Magnetic moments of Mg2CoNb2O8 (C2/c)

The starting structure is Materials Project mp-1046744.

Method
VASP relaxed the atoms and the lattice in PBE+U, with PBE PAW potentials (O, Mg, Co, Nb_pv), a 520 eV cutoff, Gaussian smearing of 0.05 eV, U = 3.32 eV on Co d and 4×4×5 k-points along the computed cell's own vectors. r2SCAN was run once at that geometry, with no U, from the same starting spins. The spins are collinear and spin–orbit coupling is left out, so no moment has an orbital part. An atom's moment is the part within a sphere round it, so the atoms' moments needn't add up to the cell's. In a test, such moments on V to Ni lay typically 0.2 to 0.4 μB from measured ordered moments. In a test, a search of spin orders like the one below ended with antiparallel spins for three in four known antiferromagnets, and with parallel ones for seven in eight ferromagnets.

Computing times, on virtual CPUs of a shared server
Method | k-points | Work | Runs | Total CPU time
PBE+U (VASP) | 4×4×5 | 1 cell of 26 atoms, relaxed | 3 | 3.7 h
r2SCAN (VASP) | 4×4×5 | 1 cell of 26 atoms, fixed geometry | 1 | 3.1 h
A total includes any relaxation, mostly from another method's geometry, and further runs for band edges, spin states, other properties or references, whose cells and meshes can differ.

The PBE+U formation energy is against the pure elements, each relaxed by the same method but with no U on Co. It includes the fitted corrections of Wang et al. (2021) that the Materials Project uses: −0.687 eV for each O and −1.638 eV for each Co. In a test on known compounds, such values lay typically 0.05 eV per atom from measured enthalpies, and over 0.18 in one case of ten. It doesn't show whether the crystal is stable against other compounds.

Results
Property | Method and value
Net spin moment of the 26-atom cell | PBE+U gives 6.00 μB, r2SCAN gives 6.00 μB
Formation energy | PBE+U gives −2.813 eV/atom
Volume | PBE+U gives 11.47 Å³ per atom

In PBE+U the state given has parallel spins, and a gap at the computed k-points. Its spins started with sizes of 4 μB on Co and 0.6 μB on Nb. The crystal was first relaxed from a start with parallel spins, and one other pattern of signs was then tried at that geometry. The first state is the one given. The other had antiparallel spins that cancel, and lay 2 meV per atom of Co above it. So small a difference leaves the true order open. The relaxation kept the symmetry of the atoms and their starting spins. Any distortions of under 0.02 Å were then averaged out.

Structure
The crystal is monoclinic, C2/c (No. 15), with a = 19.150 Å, b = 6.010 Å, c = 5.183 Å, β = 90.4°. These and the sites are of the conventional cell, and the computed one has 26 atoms.

Element | Site | Position | Spin moment in PBE+U (μB) | Spin moment in r2SCAN (μB)
O | 8f | 0.0705, 0.1120, 0.4194 | 0.02 | 0.03
O | 8f | 0.4413, 0.1213, 0.0819 | 0.04 | 0.05
O | 8f | 0.1877, 0.1046, 0.0426 | 0.01 | 0.01
O | 8f | 0.3091, 0.1444, 0.3851 | 0.00 | 0.00
Mg | 8f | 0.2293, 0.3591, 0.2533 | 0.00 | 0.00
Co | 4e | 0, 0.3478, 1/4 | 2.74 | 2.69
Nb | 8f | 0.3847, 0.3292, 0.2418 | 0.04 | 0.05